Relaxed structures: HfPd2Au

Films of HfPd2Au with (110) faces were cut to different thicknesses. Each has the bulk's composition, and bare surfaces. The in-plane lattice was held at the bulk's, and all atoms relaxed.

HfPd2Au (P4/mmm), relaxed in PBEsol:
{"group": "P4/mmm", "cell": {"a": 3.423, "c": 5.658}, "sites": [["Au", "1b", 0, 0, 0.5], ["Hf", "1a", 0, 0, 0], ["Pd", "2h", 0.5, 0.5, 0.2484]]}

The (110) surface of HfPd2Au (P4/mmm), 4.8 Å film, relaxed in r2SCAN:
8
Lattice="5.7066 0 0 0 4.8753 0 0 0 15.4207" pbc="T T F"
Au 2.853 2.438 6.285
Hf 0 2.438 6.533
Pd 1.403 0 6.676
Pd 4.303 0 6.676
Pd 1.403 2.438 8.745
Pd 4.303 2.438 8.745
Hf 0 0 8.887
Au 2.853 0 9.136

The (110) surface of HfPd2Au (P4/mmm), 4.8 Å film, relaxed in PBEsol:
8
Lattice="5.6578 0 0 0 4.8413 0 0 0 15.4207" pbc="T T F"
Au 2.829 2.421 6.294
Hf 0 2.421 6.52
Pd 1.4 0 6.698
Pd 4.258 0 6.698
Pd 1.4 2.421 8.723
Pd 4.258 2.421 8.723
Hf 0 0 8.901
Au 2.829 0 9.127

The (110) surface of HfPd2Au (P4/mmm), 7.3 Å film, relaxed in r2SCAN:
12
Lattice="5.7066 0 0 0 4.8753 0 0 0 17.8413" pbc="T T F"
Au 2.853 2.438 6.386
Pd 1.402 0 6.592
Pd 4.305 0 6.592
Hf 0 2.438 6.566
Hf 0 0 8.921
Au 2.853 0 8.921
Pd 1.397 2.438 8.921
Pd 4.31 2.438 8.921
Pd 1.402 0 11.25
Pd 4.305 0 11.25
Hf 0 2.438 11.275
Au 2.853 2.438 11.455

The (110) surface of HfPd2Au (P4/mmm), 7.3 Å film, relaxed in PBEsol:
12
Lattice="5.6578 0 0 0 4.8413 0 0 0 17.8413" pbc="T T F"
Au 2.829 2.421 6.431
Pd 1.399 0 6.609
Pd 4.259 0 6.609
Hf 0 2.421 6.564
Hf 0 0 8.921
Au 2.829 0 8.921
Pd 1.386 2.421 8.921
Pd 4.272 2.421 8.921
Pd 1.399 0 11.233
Pd 4.259 0 11.233
Hf 0 2.421 11.278
Au 2.829 2.421 11.411

The (110) surface of HfPd2Au (P4/mmm), 9.7 Å film, relaxed in r2SCAN:
16
Lattice="5.7066 0 0 0 4.8753 0 0 0 20.262" pbc="T T F"
Au 2.853 2.438 6.297
Hf 0 2.438 6.485
Pd 1.418 0 6.667
Pd 4.289 0 6.667
Pd 1.395 2.438 8.787
Pd 4.312 2.438 8.787
Hf 0 0 8.93
Au 2.853 0 9.079
Au 2.853 2.438 11.183
Hf 0 2.438 11.332
Pd 1.395 0 11.475
Pd 4.312 0 11.475
Pd 1.418 2.438 13.595
Pd 4.289 2.438 13.595
Hf 0 0 13.777
Au 2.853 0 13.965

The (110) surface of HfPd2Au (P4/mmm), 9.7 Å film, relaxed in PBEsol:
16
Lattice="5.6578 0 0 0 4.8413 0 0 0 20.262" pbc="T T F"
Au 2.829 2.421 6.329
Hf 0 2.421 6.484
Pd 1.416 0 6.702
Pd 4.242 0 6.702
Pd 1.388 2.421 8.778
Pd 4.27 2.421 8.778
Hf 0 0 8.948
Au 2.829 0 9.108
Au 2.829 2.421 11.154
Hf 0 2.421 11.314
Pd 1.388 0 11.484
Pd 4.27 0 11.484
Pd 1.416 2.421 13.56
Pd 4.242 2.421 13.56
Hf 0 0 13.778
Au 2.829 0 13.933

The (110) surface of HfPd2Au (P4/mmm), 12.1 Å film, relaxed in r2SCAN:
20
Lattice="5.7066 0 0 0 4.8753 0 0 0 22.6826" pbc="T T F"
Au 2.853 2.438 6.347
Hf 0 2.438 6.526
Pd 1.409 0 6.607
Pd 4.297 0 6.607
Hf 0 0 8.886
Pd 1.401 2.438 8.874
Pd 4.305 2.438 8.874
Au 2.853 0 8.974
Pd 1.399 0 11.341
Pd 4.307 0 11.341
Hf 0 2.438 11.341
Au 2.853 2.438 11.341
Au 2.853 0 13.709
Hf 0 0 13.796
Pd 1.401 2.438 13.808
Pd 4.305 2.438 13.808
Pd 1.409 0 16.076
Pd 4.297 0 16.076
Hf 0 2.438 16.157
Au 2.853 2.438 16.335

The (110) surface of HfPd2Au (P4/mmm), 12.1 Å film, relaxed in PBEsol:
20
Lattice="5.6578 0 0 0 4.8413 0 0 0 22.6826" pbc="T T F"
Au 2.829 2.421 6.401
Hf 0 2.421 6.545
Pd 1.406 0 6.642
Pd 4.252 0 6.642
Hf 0 0 8.906
Pd 1.395 2.421 8.887
Pd 4.263 2.421 8.887
Au 2.829 0 8.996
Pd 1.394 0 11.341
Pd 4.264 0 11.341
Hf 0 2.421 11.341
Au 2.829 2.421 11.341
Au 2.829 0 13.686
Hf 0 0 13.777
Pd 1.395 2.421 13.796
Pd 4.263 2.421 13.796
Pd 1.406 0 16.041
Pd 4.252 0 16.041
Hf 0 2.421 16.138
Au 2.829 2.421 16.281
